Relaxed structures: Li3Mo2AlO6

Films of Li3Mo2AlO6 with (100) faces were cut to different thicknesses. Each has the bulk's composition, and bare surfaces. Indices refer to the conventional cell of the ordered crystal (C2/m). The in-plane lattice was held at the bulk's, and all atoms relaxed.

The (100) surface of Li3Mo2AlO6 (C2/m), 4.5 Å film, relaxed in LDA (VASP):
12
Lattice="8.1866 0 0 0 2.7718 0 0 0 16.225" pbc="T T F"
Mo 4.504 1.386 6.596
O 6.303 1.386 6.654
Li 0.1 1.386 6.76
O 2.45 1.386 6.872
O 0.342 0 8.092
Al 2.311 0 8.112
O 4.279 0 8.133
Li 6.404 0 8.112
O 2.171 1.386 9.353
Li 4.522 1.386 9.465
Mo 0.117 1.386 9.629
O 6.505 1.386 9.571

The (100) surface of Li3Mo2AlO6 (C2/m), 9.0 Å film, relaxed in LDA (VASP):
24
Lattice="8.1866 0 0 0 2.7718 0 0 0 20.7336" pbc="T T F"
Mo 4.556 1.386 6.64
O 6.336 1.386 6.574
Li 0.349 1.386 6.798
O 2.393 1.386 6.923
Li 6.533 0 8.016
Al 2.339 0 8.118
O 4.248 0 8.12
O 0.391 0 8.163
O 6.409 1.386 9.445
O 2.321 1.386 9.492
Li 4.409 1.386 9.668
Mo 0.253 1.386 9.757
Mo 6.679 0 10.976
Li 2.523 0 11.065
O 4.61 0 11.242
O 0.523 0 11.289
O 2.684 1.386 12.614
Al 4.593 1.386 12.615
O 6.541 1.386 12.57
Li 0.399 1.386 12.718
O 4.539 0 13.811
Li 6.582 0 13.936
Mo 2.375 0 14.093
O 0.596 0 14.159

The (100) surface of Li3Mo2AlO6 (C2/m), 13.5 Å film, relaxed in LDA (VASP):
36
Lattice="8.1866 0 0 0 2.7718 0 0 0 25.2422" pbc="T T F"
Mo 4.55 1.386 6.646
O 6.329 1.386 6.578
Li 0.339 1.386 6.789
O 2.39 1.386 6.923
Li 6.522 0 8.019
O 0.378 0 8.15
Al 2.333 0 8.12
O 4.243 0 8.127
O 2.313 1.386 9.487
O 6.393 1.386 9.457
Mo 0.244 1.386 9.741
Li 4.393 1.386 9.66
Mo 6.686 0 10.987
Li 2.526 0 11.149
O 0.537 0 11.255
O 4.607 0 11.302
Li 0.528 1.386 12.621
Al 4.621 1.386 12.621
O 6.528 1.386 12.558
O 2.714 1.386 12.684
O 4.635 0 13.94
O 0.519 0 13.987
Li 6.716 0 14.093
Mo 2.556 0 14.255
Mo 0.812 1.386 15.501
Li 4.849 1.386 15.582
O 2.849 1.386 15.785
O 6.93 1.386 15.755
O 0.677 0 17.092
O 4.999 0 17.115
Al 6.909 0 17.122
Li 2.72 0 17.223
O 6.852 1.386 18.319
Li 0.717 1.386 18.453
Mo 4.692 1.386 18.596
O 2.913 1.386 18.664
